Computed properties of Ta2NbWC4 (P3m1)

Ta2NbWC4 was derived from Ta2NbWN4 (P3m1; itself made from NbN by substitution) by replacing N by C.

How was it computed?
PBEsol: plane-wave DFT (VASP), gave the structure
PET-OMat-S: machine-learned potential, relaxed for itself

Computing times, on virtual CPUs of a shared server
Method | k-points | One run
PBEsol (VASP) | 15×15×4 | 5.7 min on 1 CPU
LAK (VASP) | 15×15×4 | 11 min on 2 CPUs
PET-OMat-S | n/a | under 1 s on 1 CPU
One run is the wall time to compute the 8-atom cell from scratch, at fixed geometry with those k-points, plus any analysis of its bands, orbitals and charges, which differs between methods.

The density of states is a broadened average over interpolated bands, and can be 20% or more from the value at the Fermi level itself. The formation energy's elemental references include diamond-cubic C.

What does the calculation predict?
Property | Method and value
Formation energy (eV/atom) | PBEsol gives −0.445, PET-OMat-S gives −0.373
Volume per atom (Å³) | PBEsol gives 11.02, PET-OMat-S gives 11.35
Bulk modulus (GPa) | PET-OMat-S gives 307
Density of states at E_F (states/eV per atom) | PBEsol gives 0.25

It has no band gap in PBEsol.

What is known of its stability?
At 0 K, PET-OMat-S finds no imaginary vibration in a supercell of 32 atoms.

Where are the atoms?
data_Ta2NbWC4
_symmetry_space_group_name_H-M 'P3m1'
_symmetry_Int_Tables_number 156
_cell_length_a 3.109
_cell_length_b 3.109
_cell_length_c 10.526
_cell_angle_alpha 90
_cell_angle_beta 90
_cell_angle_gamma 120
loop_
_atom_site_label
_atom_site_fract_x
_atom_site_fract_y
_atom_site_fract_z
C1 0.6667 0.3333 0.0046
C2 0.6667 0.3333 0.4993
C3 0.3333 0.6667 0.2455
C4 0 0 0.7507
Nb1 0.3333 0.6667 0.8888
Ta1 0 0 0.382
Ta2 0.3333 0.6667 0.6164
W1 0 0 0.1128